Relaxed structures: Zr2N2O

A uniaxial stress strained Zr2N2O along [001]. Positive strain is tensile. Indices refer to the conventional cell of the ordered crystal (P1). The atoms and the rest of the lattice relaxed, so that the only stress is the imposed one.

Zr2N2O (P1), relaxed in PBE (Quantum ESPRESSO):
20
Lattice="1.4253 -0.2062 -5.2951 1.3843 4.686 -2.6145 10.2605 -0.0001 0" pbc="T T T"
Zr 4.81 4.284 -7.369
Zr 7.828 3.648 -6.532
O 5.934 2.448 -6.054
N 2.995 1.34 -5.736
N 3.435 4.173 -5.69
Zr 11.807 3.08 -5.489
O 7.759 0.424 -4.621
O 10.471 1.616 -4.589
Zr 4.545 2.604 -4.499
N 8.116 3.807 -4.375
N 4.837 0.695 -3.499
Zr 8.516 1.993 -3.357
O 2.636 2.834 -3.29
N 5.301 4.034 -3.153
Zr 1.272 1.379 -2.515
N 9.629 0.268 -2.239
N 10.023 3.15 -2.232
N 7.197 1.968 -1.71
Zr 5.279 0.751 -1.499
Zr 8.31 0.299 -0.65

Zr2N2O (P1), -1.5% uniaxial strain along [001], relaxed in PBE (Quantum ESPRESSO):
20
Lattice="1.4044 -0.2097 -5.3156 1.3604 4.7004 -2.623 10.1066 -0.0073 -0.0008" pbc="T T T"
Zr 4.726 4.291 -7.4
Zr 7.716 3.652 -6.549
O 5.84 2.452 -6.087
N 2.948 1.339 -5.756
N 3.385 4.179 -5.703
Zr 11.617 3.083 -5.517
O 7.648 0.423 -4.649
O 10.313 1.611 -4.599
Zr 4.48 2.604 -4.507
N 7.992 3.813 -4.393
N 4.771 0.694 -3.515
Zr 8.381 1.994 -3.374
O 2.592 2.846 -3.309
N 5.22 4.039 -3.157
Zr 1.26 1.375 -2.516
N 9.481 0.264 -2.259
N 9.876 3.156 -2.244
N 7.089 1.969 -1.708
Zr 5.19 0.754 -1.507
Zr 8.191 0.294 -0.647

Zr2N2O (P1), -3% uniaxial strain along [001], relaxed in PBE (Quantum ESPRESSO):
20
Lattice="1.3855 -0.2118 -5.3376 1.3362 4.7147 -2.6342 9.9527 -0.0167 -0.0051" pbc="T T T"
Zr 4.642 4.297 -7.435
Zr 7.606 3.658 -6.57
O 5.746 2.458 -6.125
N 2.901 1.337 -5.78
N 3.338 4.186 -5.718
Zr 11.427 3.085 -5.552
O 7.537 0.424 -4.683
O 10.157 1.604 -4.613
Zr 4.418 2.603 -4.518
N 7.867 3.817 -4.415
N 4.706 0.695 -3.532
Zr 8.244 1.995 -3.394
O 2.548 2.857 -3.333
N 5.139 4.044 -3.163
Zr 1.25 1.371 -2.519
N 9.331 0.257 -2.287
N 9.73 3.161 -2.261
N 6.983 1.97 -1.707
Zr 5.101 0.757 -1.516
Zr 8.074 0.288 -0.648

Zr2N2O (P1), -4.5% uniaxial strain along [001], relaxed in PBE (Quantum ESPRESSO):
20
Lattice="1.3679 -0.2124 -5.3613 1.3108 4.7289 -2.6479 9.7989 -0.0297 -0.0114" pbc="T T T"
Zr 4.558 4.303 -7.475
Zr 7.497 3.662 -6.596
O 5.65 2.463 -6.17
N 2.853 1.334 -5.807
N 3.292 4.192 -5.734
Zr 11.237 3.083 -5.591
O 7.425 0.424 -4.721
O 10.002 1.594 -4.629
Zr 4.358 2.603 -4.531
N 7.739 3.819 -4.44
N 4.643 0.696 -3.552
Zr 8.107 1.994 -3.417
O 2.503 2.867 -3.36
N 5.058 4.048 -3.172
Zr 1.241 1.367 -2.525
N 9.18 0.247 -2.319
N 9.585 3.165 -2.282
N 6.879 1.969 -1.707
Zr 5.01 0.758 -1.526
Zr 7.96 0.28 -0.652

Zr2N2O (P1), -4.5% uniaxial strain along [001], other dimensions held, relaxed in PBE (Quantum ESPRESSO):
20
Lattice="1.3611 -0.2062 -5.2951 1.322 4.686 -2.6145 9.7988 0 0" pbc="T T T"
Zr 4.564 4.266 -7.377
Zr 7.504 3.653 -6.506
O 5.649 2.465 -6.1
N 2.856 1.335 -5.731
N 3.296 4.16 -5.667
Zr 11.24 3.083 -5.496
O 7.417 0.448 -4.66
O 10.004 1.606 -4.561
Zr 4.362 2.585 -4.479
N 7.751 3.806 -4.379
N 4.642 0.698 -3.507
Zr 8.107 1.995 -3.364
O 2.502 2.85 -3.319
N 5.071 4.02 -3.137
Zr 1.241 1.363 -2.497
N 9.179 0.276 -2.278
N 9.588 3.155 -2.24
N 6.88 1.967 -1.676
Zr 5.008 0.766 -1.495
Zr 7.958 0.301 -0.627
